Relaxed structures: InGa2N3

Biaxial strain was applied to InGa2N3 in the (001) plane. Positive strain is tensile. Indices refer to the conventional cell of the ordered crystal (Cm). On the hexagonal axes of the simpler crystal in which Ga and In aren't told apart, (001) is of the type {0001}. The atoms and the rest of the lattice relaxed, so that the only stress is the imposed one.

InGa2N3 (Cm), relaxed in PBEsol (VASP):
{"group": "Cm", "cell": {"a": 17.195, "b": 3.29, "c": 5.378, "beta": 90.09}, "sites": [["Ga", "2a", 0.0529, 0.5, 0.5003], ["Ga", "2a", 0.2222, 0, 0.5041], ["Ga", "2a", 0.3914, 0.5, 0.498], ["Ga", "2a", 0.4445, 0, 0.9943], ["In", "2a", 0.1078, 0, 0.0007], ["In", "2a", 0.2821, 0.5, 0.0023], ["N", "2a", 0.0465, 0.5, 0.8579], ["N", "2a", 0.1106, 0, 0.401], ["N", "2a", 0.2214, 0, 0.8595], ["N", "2a", 0.2791, 0.5, 0.4024], ["N", "2a", 0.3976, 0.5, 0.8638], ["N", "2a", 0.4439, 0, 0.3657]]}

InGa2N3 (Cm), -3% biaxial strain in the (001) plane, relaxed in PBEsol (VASP):
{"group": "Cm", "cell": {"a": 16.679, "b": 3.191, "c": 5.473, "beta": 90.13}, "sites": [["Ga", "2a", 0.053, 0.5, 0.5032], ["Ga", "2a", 0.2222, 0, 0.5088], ["Ga", "2a", 0.3915, 0.5, 0.4999], ["Ga", "2a", 0.4443, 0, 0.9952], ["In", "2a", 0.1079, 0, 0.0084], ["In", "2a", 0.282, 0.5, 0.0107], ["N", "2a", 0.0469, 0.5, 0.8522], ["N", "2a", 0.1108, 0, 0.3978], ["N", "2a", 0.2214, 0, 0.8549], ["N", "2a", 0.279, 0.5, 0.3999], ["N", "2a", 0.3971, 0.5, 0.8583], ["N", "2a", 0.444, 0, 0.3607]]}

InGa2N3 (Cm), -1.5% biaxial strain in the (001) plane, relaxed in PBEsol (VASP):
{"group": "Cm", "cell": {"a": 16.937, "b": 3.241, "c": 5.426, "beta": 90.11}, "sites": [["Ga", "2a", 0.053, 0.5, 0.5016], ["Ga", "2a", 0.2222, 0, 0.5063], ["Ga", "2a", 0.3914, 0.5, 0.499], ["Ga", "2a", 0.4444, 0, 0.9948], ["In", "2a", 0.1078, 0, 0.0045], ["In", "2a", 0.282, 0.5, 0.0064], ["N", "2a", 0.0467, 0.5, 0.855], ["N", "2a", 0.1107, 0, 0.3994], ["N", "2a", 0.2214, 0, 0.8572], ["N", "2a", 0.279, 0.5, 0.4012], ["N", "2a", 0.3974, 0.5, 0.8611], ["N", "2a", 0.444, 0, 0.3634]]}

InGa2N3 (Cm), +1.5% biaxial strain in the (001) plane, relaxed in PBEsol (VASP):
{"group": "Cm", "cell": {"a": 17.453, "b": 3.339, "c": 5.331, "beta": 90.07}, "sites": [["Ga", "2a", 0.0529, 0.5, 0.4989], ["Ga", "2a", 0.2222, 0, 0.5022], ["Ga", "2a", 0.3915, 0.5, 0.497], ["Ga", "2a", 0.4446, 0, 0.9935], ["In", "2a", 0.1077, 0, 0.9971], ["In", "2a", 0.282, 0.5, 0.9983], ["N", "2a", 0.0465, 0.5, 0.8606], ["N", "2a", 0.1105, 0, 0.4026], ["N", "2a", 0.2213, 0, 0.8621], ["N", "2a", 0.2792, 0.5, 0.4037], ["N", "2a", 0.3977, 0.5, 0.8662], ["N", "2a", 0.4439, 0, 0.3677]]}

InGa2N3 (Cm), +3% biaxial strain in the (001) plane, relaxed in PBEsol (VASP):
{"group": "Cm", "cell": {"a": 17.711, "b": 3.389, "c": 5.284, "beta": 90.06}, "sites": [["Ga", "2a", 0.0528, 0.5, 0.4976], ["Ga", "2a", 0.2223, 0, 0.5006], ["Ga", "2a", 0.3915, 0.5, 0.496], ["Ga", "2a", 0.4447, 0, 0.9927], ["In", "2a", 0.1077, 0, 0.9935], ["In", "2a", 0.2821, 0.5, 0.9944], ["N", "2a", 0.0464, 0.5, 0.8633], ["N", "2a", 0.1104, 0, 0.4041], ["N", "2a", 0.2214, 0, 0.8646], ["N", "2a", 0.2793, 0.5, 0.405], ["N", "2a", 0.3978, 0.5, 0.8685], ["N", "2a", 0.4438, 0, 0.3696]]}

InGa2N3 (Cm), +3% biaxial strain in the (001) plane, other dimensions held, relaxed in PBEsol (VASP):
{"group": "Cm", "cell": {"a": 17.711, "b": 3.389, "c": 5.378, "beta": 90.09}, "sites": [["Ga", "2a", 0.0529, 0.5, 0.4995], ["Ga", "2a", 0.2223, 0, 0.5027], ["Ga", "2a", 0.3914, 0.5, 0.4972], ["Ga", "2a", 0.4449, 0, 0.9932], ["In", "2a", 0.1077, 0, 0.996], ["In", "2a", 0.2819, 0.5, 0.9969], ["N", "2a", 0.0466, 0.5, 0.8616], ["N", "2a", 0.1104, 0, 0.4023], ["N", "2a", 0.2214, 0, 0.8625], ["N", "2a", 0.2791, 0.5, 0.4031], ["N", "2a", 0.3975, 0.5, 0.8669], ["N", "2a", 0.4439, 0, 0.3681]]}
